Relaxed structures: Sn5O6

The amount of Tl in Sn5O6 was varied, by putting it in place of one Sn atom (site 1 of 3) in cells of 44 and 22 atoms. In each cell the atoms and the lattice relaxed.

Sn5O6 (P21/c), relaxed in r2SCAN+rVV10:
{"group": "P2_1/c", "cell": {"a": 13.539, "b": 4.845, "c": 5.771, "beta": 91.94}, "sites": [["O", "4e", 0.0578, 0.1982, 0.2908], ["O", "4e", 0.1385, 0.6808, 0.5364], ["O", "4e", 0.4573, 0.1852, 0.1266], ["Sn", "2a", 0, 0, 0], ["Sn", "4e", 0.1954, 0.0016, 0.3451], ["Sn", "4e", 0.401, 0.5015, 0.3217]]}

Sn5O6 (P21/c), relaxed in rVV10:
{"group": "P2_1/c", "cell": {"a": 13.85, "b": 4.964, "c": 5.901, "beta": 91.84}, "sites": [["O", "4e", 0.057, 0.1984, 0.2905], ["O", "4e", 0.1391, 0.6735, 0.535], ["O", "4e", 0.4549, 0.174, 0.1331], ["Sn", "2a", 0, 0, 0], ["Sn", "4e", 0.1934, 0.0014, 0.349], ["Sn", "4e", 0.402, 0.5007, 0.32]]}

Tl substituting for Sn (site 1 of 3) in Sn5O6 (P21/c), 5% Tl, relaxed in r2SCAN+rVV10:
{"group": "P-1", "cell": {"a": 7.588, "b": 7.657, "c": 13.233, "alpha": 87.78, "beta": 87.83, "gamma": 79.08}, "sites": [["O", "2i", 0.0389, 0.3419, 0.4631], ["O", "2i", 0.0417, 0.7332, 0.9348], ["O", "2i", 0.0674, 0.8787, 0.155], ["O", "2i", 0.1186, 0.4242, 0.8583], ["O", "2i", 0.1573, 0.9616, 0.5399], ["O", "2i", 0.2556, 0.4558, 0.0598], ["O", "2i", 0.2619, 0.0451, 0.9272], ["O", "2i", 0.3419, 0.5386, 0.4613], ["O", "2i", 0.3705, 0.0734, 0.1374], ["O", "2i", 0.4309, 0.6118, 0.8585], ["O", "2i", 0.4457, 0.7555, 0.0576], ["O", "2i", 0.4613, 0.1587, 0.5353], ["Sn", "1c", 0, 0.5, 0], ["Sn", "1d", 0.5, 0, 0], ["Sn", "1e", 0.5, 0.5, 0], ["Sn", "2i", 0.0858, 0.0951, 0.3991], ["Sn", "2i", 0.0943, 0.5803, 0.3975], ["Sn", "2i", 0.1756, 0.1781, 0.7955], ["Sn", "2i", 0.1766, 0.6669, 0.7998], ["Sn", "2i", 0.3251, 0.3225, 0.1973], ["Sn", "2i", 0.3257, 0.8267, 0.1995], ["Sn", "2i", 0.4046, 0.9232, 0.604], ["Sn", "2i", 0.4166, 0.4037, 0.6011], ["Tl", "1a", 0, 0, 0]]}

Tl substituting for Sn (site 1 of 3) in Sn5O6 (P21/c), 5% Tl, relaxed in rVV10:
{"group": "P-1", "cell": {"a": 7.771, "b": 7.846, "c": 13.591, "alpha": 87.97, "beta": 87.96, "gamma": 79.35}, "sites": [["O", "2i", 0.0339, 0.3436, 0.4613], ["O", "2i", 0.041, 0.7325, 0.9356], ["O", "2i", 0.0639, 0.8856, 0.156], ["O", "2i", 0.1134, 0.4264, 0.8581], ["O", "2i", 0.1554, 0.9669, 0.5416], ["O", "2i", 0.2558, 0.4559, 0.0582], ["O", "2i", 0.2612, 0.0451, 0.929], ["O", "2i", 0.3438, 0.5333, 0.4595], ["O", "2i", 0.3751, 0.0705, 0.1375], ["O", "2i", 0.4342, 0.6067, 0.8583], ["O", "2i", 0.445, 0.7559, 0.0562], ["O", "2i", 0.4656, 0.1572, 0.5368], ["Sn", "1c", 0, 0.5, 0], ["Sn", "1d", 0.5, 0, 0], ["Sn", "1e", 0.5, 0.5, 0], ["Sn", "2i", 0.0869, 0.0954, 0.4005], ["Sn", "2i", 0.0944, 0.5814, 0.3989], ["Sn", "2i", 0.1774, 0.179, 0.7987], ["Sn", "2i", 0.1786, 0.6676, 0.8027], ["Sn", "2i", 0.3222, 0.3214, 0.1941], ["Sn", "2i", 0.3239, 0.8247, 0.1966], ["Sn", "2i", 0.4043, 0.9221, 0.6025], ["Sn", "2i", 0.4154, 0.4033, 0.5995], ["Tl", "1a", 0, 0, 0]]}

Tl substituting for Sn (site 1 of 3) in Sn5O6 (P21/c), 10% Tl, relaxed in r2SCAN+rVV10:
{"group": "P-1", "cell": {"a": 4.906, "b": 5.961, "c": 12.931, "alpha": 86.3, "beta": 89.93, "gamma": 88.69}, "sites": [["O", "2i", 0.1824, 0.0587, 0.8415], ["O", "2i", 0.2011, 0.883, 0.4649], ["O", "2i", 0.2154, 0.6921, 0.0741], ["O", "2i", 0.2889, 0.5578, 0.8588], ["O", "2i", 0.297, 0.384, 0.4696], ["O", "2i", 0.3268, 0.2124, 0.0639], ["Sn", "1e", 0.5, 0.5, 0], ["Sn", "2i", 0.0056, 0.3632, 0.7939], ["Sn", "2i", 0.0286, 0.1832, 0.3977], ["Sn", "2i", 0.4663, 0.6705, 0.3936], ["Sn", "2i", 0.4828, 0.8466, 0.796], ["Tl", "1a", 0, 0, 0]]}

Tl substituting for Sn (site 1 of 3) in Sn5O6 (P21/c), 10% Tl, relaxed in rVV10:
{"group": "P-1", "cell": {"a": 5.045, "b": 6.091, "c": 13.317, "alpha": 93.36, "beta": 90.25, "gamma": 91.47}, "sites": [["O", "2i", 0.1716, 0.9443, 0.8404], ["O", "2i", 0.193, 0.1198, 0.4616], ["O", "2i", 0.2153, 0.3071, 0.0721], ["O", "2i", 0.2943, 0.4439, 0.859], ["O", "2i", 0.3012, 0.6184, 0.4686], ["O", "2i", 0.3285, 0.787, 0.0618], ["Sn", "1e", 0.5, 0.5, 0], ["Sn", "2i", 0.0026, 0.6342, 0.798], ["Sn", "2i", 0.0232, 0.8142, 0.4003], ["Sn", "2i", 0.4667, 0.3305, 0.3945], ["Sn", "2i", 0.4826, 0.1508, 0.7993], ["Tl", "1a", 0, 0, 0]]}
